Relaxed structures: WHfTiO6

In WHfTiO6, every Ti atom was replaced by V, Zr, Nb or Mo. Each began in the structure of WHfTiO6, and the atoms and the lattice relaxed within its symmetry.

WHfTiO6 (P312), spin-polarized, relaxed in PBEsol (our DFT code):
{"group": "P312", "cell": {"a": 5.107, "c": 4.395}, "sites": [["Hf", "1c", "1/3", "2/3", 0], ["O", "6l", 0.3276, 0.0117, 0.2471], ["Ti", "1e", "2/3", "1/3", 0], ["W", "1b", 0, 0, 0.5]]}

WHfTiO6 (P312), spin-polarized, relaxed in LDA (VASP):
{"group": "P312", "cell": {"a": 5.078, "c": 4.347}, "sites": [["Hf", "1c", "1/3", "2/3", 0], ["O", "6l", 0.3287, 0.0112, 0.2467], ["Ti", "1e", "2/3", "1/3", 0], ["W", "1b", 0, 0, 0.5]]}

WHfTiO6 (P312), spin-polarized, relaxed in r2SCAN (our DFT code):
{"group": "P312", "cell": {"a": 5.129, "c": 4.405}, "sites": [["Hf", "1c", "1/3", "2/3", 0], ["O", "6l", 0.3298, 0.0116, 0.2455], ["Ti", "1e", "2/3", "1/3", 0], ["W", "1b", 0, 0, 0.5]]}

WHfTiO6 (P312), spin-polarized, relaxed in rMS-RPBEl (VASP):
{"group": "P312", "cell": {"a": 5.155, "c": 4.441}, "sites": [["Hf", "1c", "1/3", "2/3", 0], ["O", "6l", 0.3278, 0.0088, 0.2456], ["Ti", "1e", "2/3", "1/3", 0], ["W", "1b", 0, 0, 0.5]]}

WHfTiO6 (P312), spin-polarized, relaxed in HISS (our DFT code):
{"group": "P312", "cell": {"a": 5.118, "c": 4.416}, "sites": [["Hf", "1c", "1/3", "2/3", 0], ["O", "6l", 0.3393, 0.0166, 0.2387], ["Ti", "1e", "2/3", "1/3", 0], ["W", "1b", 0, 0, 0.5]]}

WHfVO6 (P312), spin-polarized, not the ground state, relaxed in LDA (VASP):
{"group": "P312", "cell": {"a": 4.998, "c": 4.413}, "sites": [["Hf", "1c", "1/3", "2/3", 0], ["O", "6l", 0.3281, 0.0138, 0.2487], ["V", "1e", "2/3", "1/3", 0], ["W", "1b", 0, 0, 0.5]]}

WHfVO6 (P312), spin-polarized, not the ground state, relaxed in r2SCAN (our DFT code):
{"group": "P312", "cell": {"a": 5.073, "c": 4.465}, "sites": [["Hf", "1c", "1/3", "2/3", 0], ["O", "6l", 0.3166, 0.0036, 0.2534], ["V", "1e", "2/3", "1/3", 0], ["W", "1b", 0, 0, 0.5]]}

WHfVO6 (P312), spin-polarized, not the ground state, relaxed in rMS-RPBEl (VASP):
{"group": "P312", "cell": {"a": 5.106, "c": 4.497}, "sites": [["Hf", "1c", "1/3", "2/3", 0], ["O", "6l", 0.3157, 0.0011, 0.2527], ["V", "1e", "2/3", "1/3", 0], ["W", "1b", 0, 0, 0.5]]}

WHfVO6 (P312), spin-polarized, not the ground state, relaxed in HISS (our DFT code):
{"group": "P312", "cell": {"a": 5.086, "c": 4.45}, "sites": [["Hf", "1c", "1/3", "2/3", 0], ["O", "6l", 0.0059, 0.3116, 0.256], ["V", "1e", "2/3", "1/3", 0], ["W", "1b", 0, 0, 0.5]]}

WHfZrO6 (P312), relaxed in LDA (VASP):
{"group": "P312", "cell": {"a": 5.274, "c": 4.265}, "sites": [["Hf", "1c", "1/3", "2/3", 0], ["O", "6l", 0.0044, 0.3225, 0.2512], ["W", "1b", 0, 0, 0.5], ["Zr", "1e", "2/3", "1/3", 0]]}

WHfZrO6 (P312), relaxed in r2SCAN (our DFT code) (doubtful: the cells may be in different spin or electronic states, so their differences needn't come from the stated change):
{"group": "P312", "cell": {"a": 5.318, "c": 4.327}, "sites": [["Hf", "1c", "1/3", "2/3", 0], ["O", "6l", 0.0036, 0.3217, 0.251], ["W", "1b", 0, 0, 0.5], ["Zr", "1e", "2/3", "1/3", 0]]}

WHfZrO6 (P312), relaxed in rMS-RPBEl (VASP):
{"group": "P312", "cell": {"a": 5.326, "c": 4.392}, "sites": [["Hf", "1c", "1/3", "2/3", 0], ["O", "6l", 0.0047, 0.3224, 0.2492], ["W", "1b", 0, 0, 0.5], ["Zr", "1e", "2/3", "1/3", 0]]}

WHfZrO6 (P312), relaxed in HISS (our DFT code):
{"group": "P312", "cell": {"a": 5.339, "c": 4.26}, "sites": [["Hf", "1c", "1/3", "2/3", 0], ["O", "6l", 0.0016, 0.3281, 0.25], ["W", "1b", 0, 0, 0.5], ["Zr", "1e", "2/3", "1/3", 0]]}

WHfNbO6 (P312), relaxed in LDA (VASP):
{"group": "P312", "cell": {"a": 5.172, "c": 4.365}, "sites": [["Hf", "1c", "1/3", "2/3", 0], ["Nb", "1e", "2/3", "1/3", 0], ["O", "6l", 0.3218, 0.0031, 0.252], ["W", "1b", 0, 0, 0.5]]}

WHfNbO6 (P312), relaxed in r2SCAN (our DFT code) (doubtful: the cells may be in different spin or electronic states, so their differences needn't come from the stated change):
{"group": "P312", "cell": {"a": 5.199, "c": 4.42}, "sites": [["Hf", "1c", "1/3", "2/3", 0], ["Nb", "1e", "2/3", "1/3", 0], ["O", "6l", 0.3235, 0.0068, 0.2509], ["W", "1b", 0, 0, 0.5]]}

WHfNbO6 (P312), relaxed in rMS-RPBEl (VASP):
{"group": "P312", "cell": {"a": 5.199, "c": 4.487}, "sites": [["Hf", "1c", "1/3", "2/3", 0], ["Nb", "1e", "2/3", "1/3", 0], ["O", "6l", 0.3236, 0.0066, 0.2497], ["W", "1b", 0, 0, 0.5]]}

WHfMoO6 (P312), spin-polarized, relaxed in LDA (VASP) (doubtful):
{"group": "P312", "cell": {"a": 5.023, "c": 4.518}, "sites": [["Hf", "1c", "1/3", "2/3", 0], ["Mo", "1e", "2/3", "1/3", 0], ["O", "6l", 0.3263, 0.0136, 0.2526], ["W", "1b", 0, 0, 0.5]]}

WHfMoO6 (P312), spin-polarized, relaxed in r2SCAN (our DFT code):
{"group": "P312", "cell": {"a": 5.137, "c": 4.503}, "sites": [["Hf", "1c", "1/3", "2/3", 0], ["Mo", "1e", "2/3", "1/3", 0], ["O", "6l", 0.3155, 0.0001, 0.2539], ["W", "1b", 0, 0, 0.5]]}

WHfMoO6 (P312), spin-polarized, relaxed in rMS-RPBEl (VASP):
{"group": "P312", "cell": {"a": 5.14, "c": 4.561}, "sites": [["Hf", "1c", "1/3", "2/3", 0], ["Mo", "1e", "2/3", "1/3", 0], ["O", "6l", 0.3161, 0.0002, 0.2532], ["W", "1b", 0, 0, 0.5]]}

WHfMoO6 (P312), spin-polarized, relaxed in HISS (our DFT code):
{"group": "P312", "cell": {"a": 5.187, "c": 4.377}, "sites": [["Hf", "1c", "1/3", "2/3", 0], ["Mo", "1e", "2/3", "1/3", 0], ["O", "6l", 0.003, 0.32, 0.2547], ["W", "1b", 0, 0, 0.5]]}

WHfNbO6 (P312), held on the lattice of WHfTiO6, relaxed in PBEsol (our DFT code):
{"group": "P312", "cell": {"a": 5.107, "c": 4.395}, "sites": [["Hf", "1c", "1/3", "2/3", 0], ["Nb", "1e", "2/3", "1/3", 0], ["O", "6l", 0.3247, 0.008, 0.254], ["W", "1b", 0, 0, 0.5]]}

WHfNbO6 (P312), held on the lattice of WHfTiO6, relaxed in LDA (VASP):
{"group": "P312", "cell": {"a": 5.078, "c": 4.347}, "sites": [["Hf", "1c", "1/3", "2/3", 0], ["Nb", "1e", "2/3", "1/3", 0], ["O", "6l", 0.3239, 0.003, 0.2555], ["W", "1b", 0, 0, 0.5]]}

WHfNbO6 (P312), held on the lattice of WHfTiO6, relaxed in r2SCAN (our DFT code):
{"group": "P312", "cell": {"a": 5.129, "c": 4.404}, "sites": [["Hf", "1c", "1/3", "2/3", 0], ["Nb", "1e", "2/3", "1/3", 0], ["O", "6l", 0.3245, 0.0069, 0.2532], ["W", "1b", 0, 0, 0.5]]}

WHfNbO6 (P312), held on the lattice of WHfTiO6, relaxed in rMS-RPBEl (VASP):
{"group": "P312", "cell": {"a": 5.155, "c": 4.441}, "sites": [["Hf", "1c", "1/3", "2/3", 0], ["Nb", "1e", "2/3", "1/3", 0], ["O", "6l", 0.3247, 0.0065, 0.2516], ["W", "1b", 0, 0, 0.5]]}
